Relaxed structures: Hf3In

In Hf3In, a fraction x of the In atoms was replaced by Pb. Every composition used one cell of 8 atoms with 2 of these sites, and the atoms and the lattice relaxed.

Hf3In (P63/mmc), relaxed in LDA (GPAW):
{"group": "P6_3/mmc", "cell": {"a": 6.11, "c": 5.026}, "sites": [["Hf", "6h", 0.1668, 0.3337, 0.25], ["In", "2d", "1/3", "2/3", 0.75]]}

Hf3In (P63/mmc), relaxed in SCAN (VASP):
{"group": "P6_3/mmc", "cell": {"a": 6.187, "c": 5.069}, "sites": [["Hf", "6h", 0.1667, 0.3333, 0.25], ["In", "2d", "1/3", "2/3", 0.75]]}

Hf3In (P63/mmc), relaxed in TM (VASP):
{"group": "P6_3/mmc", "cell": {"a": 6.215, "c": 5.069}, "sites": [["Hf", "6h", 0.167, 0.334, 0.25], ["In", "2d", "1/3", "2/3", 0.75]]}

Hf6InPb (P-6m2), relaxed in PBEsol (VASP):
{"group": "P-6m2", "cell": {"a": 6.209, "c": 5.084}, "sites": [["Hf", "3j", 0.3365, 0.1683, 0], ["Hf", "3k", 0.5011, 0.0021, 0.5], ["In", "1c", "1/3", "2/3", 0], ["Pb", "1b", 0, 0, 0.5]]}

Hf6InPb (P-6m2), relaxed in LDA (GPAW):
{"group": "P-6m2", "cell": {"a": 6.14, "c": 5.043}, "sites": [["Hf", "3j", 0.3363, 0.1682, 0], ["Hf", "3k", 0.501, 0.0019, 0.5], ["In", "1c", "1/3", "2/3", 0], ["Pb", "1b", 0, 0, 0.5]]}

Hf6InPb (P-6m2), relaxed in SCAN (VASP):
{"group": "P-6m2", "cell": {"a": 6.212, "c": 5.091}, "sites": [["Hf", "3j", 0.3368, 0.1684, 0], ["Hf", "3k", 0.501, 0.002, 0.5], ["In", "1c", "1/3", "2/3", 0], ["Pb", "1b", 0, 0, 0.5]]}

Hf6InPb (P-6m2), relaxed in TM (VASP):
{"group": "P-6m2", "cell": {"a": 6.238, "c": 5.085}, "sites": [["Hf", "3j", 0.3354, 0.1677, 0], ["Hf", "3k", 0.5005, 0.001, 0.5], ["In", "1c", "1/3", "2/3", 0], ["Pb", "1b", 0, 0, 0.5]]}

Hf3Pb (P63/mmc), unstable to distortion according to a learned potential, relaxed in r2SCAN (VASP):
{"group": "P6_3/mmc", "cell": {"a": 6.29, "c": 5.131}, "sites": [["Hf", "6h", 0.1645, 0.3289, 0.25], ["Pb", "2d", "1/3", "2/3", 0.75]]}

Hf3Pb (P63/mmc), unstable to distortion according to a learned potential, relaxed in PBEsol (VASP):
{"group": "P6_3/mmc", "cell": {"a": 6.239, "c": 5.092}, "sites": [["Hf", "6h", 0.1639, 0.3277, 0.25], ["Pb", "2d", "1/3", "2/3", 0.75]]}

Hf3Pb (P63/mmc), unstable to distortion according to a learned potential, relaxed in LDA (GPAW):
{"group": "P6_3/mmc", "cell": {"a": 6.173, "c": 5.052}, "sites": [["Hf", "6h", 0.164, 0.3279, 0.25], ["Pb", "2d", "1/3", "2/3", 0.75]]}

Hf3Pb (P63/mmc), unstable to distortion according to a learned potential, relaxed in TM (VASP):
{"group": "P6_3/mmc", "cell": {"a": 6.259, "c": 5.097}, "sites": [["Hf", "6h", 0.1645, 0.3289, 0.25], ["Pb", "2d", "1/3", "2/3", 0.75]]}
